Relaxed structures: V2Fe3Ni3

In V2Fe3Ni3, every Fe atom was replaced by Mn, Co or Cu. Each began in the structure of V2Fe3Ni3, and the atoms and the lattice relaxed within its symmetry.

V2Fe3Ni3 (Pmmm), spin-polarized, relaxed in PBEsol (Quantum ESPRESSO) (doubtful):
{"group": "Pmmm", "cell": {"a": 3.515, "b": 3.567, "c": 6.922}, "sites": [["Fe", "1b", 0.5, 0, 0], ["Fe", "1d", 0.5, 0, 0.5], ["Fe", "1e", 0, 0.5, 0], ["Ni", "1g", 0, 0.5, 0.5], ["Ni", "2t", 0.5, 0.5, 0.2531], ["V", "2q", 0, 0, 0.2419]]}

V2Co3Ni3 (Pmmm), spin-polarized, relaxed in PBEsol (Quantum ESPRESSO):
{"group": "Pmmm", "cell": {"a": 3.488, "b": 3.548, "c": 6.832}, "sites": [["Co", "1b", 0.5, 0, 0], ["Co", "1d", 0.5, 0, 0.5], ["Co", "1e", 0, 0.5, 0], ["Ni", "1g", 0, 0.5, 0.5], ["Ni", "2t", 0.5, 0.5, 0.2491], ["V", "2q", 0, 0, 0.2453]]}
